Relaxed structures: HfAu4Zn

In HfAu4Zn, every Zn atom was replaced by Ag, Cd or Hg. Each began in the structure of HfAu4Zn, and the atoms and the lattice relaxed within its symmetry.

HfAu4Zn (C2/m), relaxed in GAM (VASP):
{"group": "C2/m", "cell": {"a": 9.712, "b": 3.585, "c": 6.696, "beta": 108.94}, "sites": [["Au", "4i", 0.1548, 0.5, 0.3378], ["Au", "4i", 0.1678, 0.5, 0.8273], ["Hf", "2a", 0, 0, 0], ["Zn", "2c", 0, 0, 0.5]]}

HfAu4Zn (C2/m), relaxed in r2SCAN (our DFT code):
{"group": "C2/m", "cell": {"a": 9.314, "b": 3.566, "c": 6.685, "beta": 109.25}, "sites": [["Au", "4i", 0.1531, 0.5, 0.3394], ["Au", "4i", 0.169, 0.5, 0.8279], ["Hf", "2a", 0, 0, 0], ["Zn", "2c", 0, 0, 0.5]]}

HfAu4Zn (C2/m), relaxed in HISS (our DFT code):
{"group": "C2/m", "cell": {"a": 9.386, "b": 3.527, "c": 6.704, "beta": 109.53}, "sites": [["Au", "4i", 0.1528, 0.5, 0.3396], ["Au", "4i", 0.1694, 0.5, 0.8276], ["Hf", "2a", 0, 0, 0], ["Zn", "2c", 0, 0, 0.5]]}

HfAu4Zn (C2/m), relaxed in HSE06 (our DFT code):
{"group": "C2/m", "cell": {"a": 9.381, "b": 3.536, "c": 6.741, "beta": 109.55}, "sites": [["Au", "4i", 0.1534, 0.5, 0.3391], ["Au", "4i", 0.1693, 0.5, 0.8282], ["Hf", "2a", 0, 0, 0], ["Zn", "2c", 0, 0, 0.5]]}

HfAu4Ag (C2/m), relaxed in GAM (VASP):
{"group": "C2/m", "cell": {"a": 9.764, "b": 3.727, "c": 6.68, "beta": 109.22}, "sites": [["Ag", "2c", 0, 0, 0.5], ["Au", "4i", 0.1615, 0.5, 0.3274], ["Au", "4i", 0.1661, 0.5, 0.8357], ["Hf", "2a", 0, 0, 0]]}

HfAu4Ag (C2/m), relaxed in r2SCAN (our DFT code) (doubtful: it relaxed to a cell whose proportions differ from the given one's by over 8%):
{"group": "C2/m", "cell": {"a": 9.371, "b": 3.571, "c": 7.007, "beta": 111.24}, "sites": [["Ag", "2c", 0, 0, 0.5], ["Au", "4i", 0.1637, 0.5, 0.3262], ["Au", "4i", 0.1642, 0.5, 0.8357], ["Hf", "2a", 0, 0, 0]]}

HfAu4Ag (C2/m), relaxed in HISS (our DFT code):
{"group": "C2/m", "cell": {"a": 9.369, "b": 3.699, "c": 6.665, "beta": 109.74}, "sites": [["Ag", "2c", 0, 0, 0.5], ["Au", "4i", 0.1612, 0.5, 0.3271], ["Au", "4i", 0.1663, 0.5, 0.8352], ["Hf", "2a", 0, 0, 0]]}

HfAu4Ag (C2/m), relaxed in HSE06 (our DFT code):
{"group": "C2/m", "cell": {"a": 9.368, "b": 3.714, "c": 6.667, "beta": 109.75}, "sites": [["Ag", "2c", 0, 0, 0.5], ["Au", "4i", 0.161, 0.5, 0.3269], ["Au", "4i", 0.1664, 0.5, 0.8353], ["Hf", "2a", 0, 0, 0]]}

HfAu4Cd (C2/m), relaxed in GAM (VASP):
{"group": "C2/m", "cell": {"a": 9.881, "b": 3.51, "c": 7.207, "beta": 110.58}, "sites": [["Au", "4i", 0.1632, 0.5, 0.325], ["Au", "4i", 0.1663, 0.5, 0.8397], ["Cd", "2c", 0, 0, 0.5], ["Hf", "2a", 0, 0, 0]]}

HfAu4Cd (C2/m), relaxed in r2SCAN (our DFT code):
{"group": "C2/m", "cell": {"a": 9.379, "b": 3.566, "c": 7.145, "beta": 111.39}, "sites": [["Au", "4i", 0.1645, 0.5, 0.3237], ["Au", "4i", 0.1647, 0.5, 0.8407], ["Cd", "2c", 0, 0, 0.5], ["Hf", "2a", 0, 0, 0]]}

HfAu4Cd (C2/m), relaxed in HISS (our DFT code):
{"group": "C2/m", "cell": {"a": 9.413, "b": 3.55, "c": 7.109, "beta": 111.14}, "sites": [["Au", "4i", 0.1636, 0.5, 0.3248], ["Au", "4i", 0.1657, 0.5, 0.8401], ["Cd", "2c", 0, 0, 0.5], ["Hf", "2a", 0, 0, 0]]}

HfAu4Cd (C2/m), relaxed in HSE06 (our DFT code):
{"group": "C2/m", "cell": {"a": 9.417, "b": 3.562, "c": 7.13, "beta": 111.16}, "sites": [["Au", "4i", 0.1638, 0.5, 0.3242], ["Au", "4i", 0.1657, 0.5, 0.8405], ["Cd", "2c", 0, 0, 0.5], ["Hf", "2a", 0, 0, 0]]}

HfAu4Hg (C2/m), relaxed in GAM (VASP):
{"group": "C2/m", "cell": {"a": 9.718, "b": 3.835, "c": 6.717, "beta": 108.37}, "sites": [["Au", "4i", 0.1623, 0.5, 0.3194], ["Au", "4i", 0.1674, 0.5, 0.8443], ["Hf", "2a", 0, 0, 0], ["Hg", "2c", 0, 0, 0.5]]}

HfAu4Hg (C2/m), relaxed in r2SCAN (our DFT code) (doubtful: it relaxed to a cell whose proportions differ from the given one's by over 8%):
{"group": "C2/m", "cell": {"a": 9.294, "b": 3.607, "c": 7.278, "beta": 111.36}, "sites": [["Au", "4i", 0.1643, 0.5, 0.8446], ["Au", "4i", 0.1652, 0.5, 0.318], ["Hf", "2a", 0, 0, 0], ["Hg", "2c", 0, 0, 0.5]]}

HfAu4Hg (C2/m), relaxed in HISS (our DFT code):
{"group": "C2/m", "cell": {"a": 9.352, "b": 3.653, "c": 6.996, "beta": 110.27}, "sites": [["Au", "4i", 0.1625, 0.5, 0.3207], ["Au", "4i", 0.1669, 0.5, 0.8441], ["Hf", "2a", 0, 0, 0], ["Hg", "2c", 0, 0, 0.5]]}

HfAu4Hg (C2/m), relaxed in HSE06 (our DFT code):
{"group": "C2/m", "cell": {"a": 9.366, "b": 3.618, "c": 7.123, "beta": 110.57}, "sites": [["Au", "4i", 0.1631, 0.5, 0.3203], ["Au", "4i", 0.1667, 0.5, 0.8439], ["Hf", "2a", 0, 0, 0], ["Hg", "2c", 0, 0, 0.5]]}

HfAu4Cd (C2/m), held on the lattice of HfAu4Zn, relaxed in PBEsol (our DFT code):
{"group": "C2/m", "cell": {"a": 9.265, "b": 3.544, "c": 6.604, "beta": 109.2}, "sites": [["Au", "4i", 0.1621, 0.5, 0.3287], ["Au", "4i", 0.1682, 0.5, 0.8378], ["Cd", "2c", 0, 0, 0.5], ["Hf", "2a", 0, 0, 0]]}

HfAu4Cd (C2/m), held on the lattice of HfAu4Zn, relaxed in GAM (VASP):
{"group": "C2/m", "cell": {"a": 9.71, "b": 3.587, "c": 6.692, "beta": 108.93}, "sites": [["Au", "4i", 0.1629, 0.5, 0.3277], ["Au", "4i", 0.1671, 0.5, 0.8379], ["Cd", "2c", 0, 0, 0.5], ["Hf", "2a", 0, 0, 0]]}

HfAu4Cd (C2/m), held on the lattice of HfAu4Zn, relaxed in r2SCAN (our DFT code):
{"group": "C2/m", "cell": {"a": 9.315, "b": 3.566, "c": 6.685, "beta": 109.26}, "sites": [["Au", "4i", 0.1621, 0.5, 0.3275], ["Au", "4i", 0.1673, 0.5, 0.8381], ["Cd", "2c", 0, 0, 0.5], ["Hf", "2a", 0, 0, 0]]}

HfAu4Cd (C2/m), held on the lattice of HfAu4Zn, relaxed in HISS (our DFT code):
{"group": "C2/m", "cell": {"a": 9.388, "b": 3.526, "c": 6.705, "beta": 109.52}, "sites": [["Au", "4i", 0.1621, 0.5, 0.3281], ["Au", "4i", 0.1676, 0.5, 0.8379], ["Cd", "2c", 0, 0, 0.5], ["Hf", "2a", 0, 0, 0]]}

HfAu4Cd (C2/m), held on the lattice of HfAu4Zn, relaxed in HSE06 (our DFT code):
{"group": "C2/m", "cell": {"a": 9.381, "b": 3.535, "c": 6.742, "beta": 109.55}, "sites": [["Au", "4i", 0.1622, 0.5, 0.3278], ["Au", "4i", 0.1677, 0.5, 0.8383], ["Cd", "2c", 0, 0, 0.5], ["Hf", "2a", 0, 0, 0]]}
